Relaxed structures: HfCoGe

One point defect at a time was put into HfCoGe: Co vacancy; Ge vacancy. The perfect cell has 24 atoms. Its lattice was held, and the atoms relaxed.

A neutral Co vacancy in HfCoGe (P4/nmm), 24-atom cell, relaxed in r2SCAN (our DFT code):
{"group": "I-4m2", "cell": {"a": 7.573, "c": 12.707}, "sites": [["Co", "2b", 0, 0, 0.5], ["Co", "4f", 0, 0.5, 0.5032], ["Co", "8g", 0.2425, 0.2425, 0.5], ["Ge", "8i", 0, 0.2401, 0.1075], ["Ge", "8i", 0, 0.243, 0.6205], ["Hf", "8i", 0, 0.2528, 0.8438], ["Hf", "8i", 0, 0.2613, 0.3385]]}

A neutral Co vacancy in HfCoGe (P4/nmm), 24-atom cell, relaxed in PBEsol (VASP):
{"group": "I-4m2", "cell": {"a": 7.528, "c": 12.633}, "sites": [["Co", "2b", 0, 0, 0.5], ["Co", "4f", 0, 0.5, 0.5031], ["Co", "8g", 0.2419, 0.2419, 0.5], ["Ge", "8i", 0, 0.2391, 0.1069], ["Ge", "8i", 0, 0.2427, 0.6215], ["Hf", "8i", 0, 0.2534, 0.8436], ["Hf", "8i", 0, 0.2619, 0.3377]]}

A neutral Ge vacancy in HfCoGe (P4/nmm), 24-atom cell, relaxed in r2SCAN (our DFT code):
{"group": "I4mm", "cell": {"a": 7.573, "c": 12.707}, "sites": [["Co", "8d", 0, 0.2465, 0.4992], ["Co", "8d", 0, 0.2472, 0.9975], ["Ge", "2a", 0, 0, 0.8785], ["Ge", "4b", 0, 0.5, 0.3852], ["Ge", "8c", 0.2497, 0.2497, 0.1168], ["Hf", "2a", 0, 0, 0.1564], ["Hf", "2a", 0, 0, 0.6568], ["Hf", "4b", 0, 0.5, 0.1575], ["Hf", "8c", 0.2333, 0.2333, 0.3465]]}

A neutral Ge vacancy in HfCoGe (P4/nmm), 24-atom cell, relaxed in PBEsol (VASP):
{"group": "I4mm", "cell": {"a": 7.528, "c": 12.633}, "sites": [["Co", "8d", 0, 0.2446, 0.498], ["Co", "8d", 0, 0.2469, 0.998], ["Ge", "2a", 0, 0, 0.8785], ["Ge", "4b", 0, 0.5, 0.3851], ["Ge", "8c", 0.25, 0.25, 0.1175], ["Hf", "2a", 0, 0, 0.1585], ["Hf", "2a", 0, 0, 0.658], ["Hf", "4b", 0, 0.5, 0.158], ["Hf", "8c", 0.2355, 0.2355, 0.3455]]}
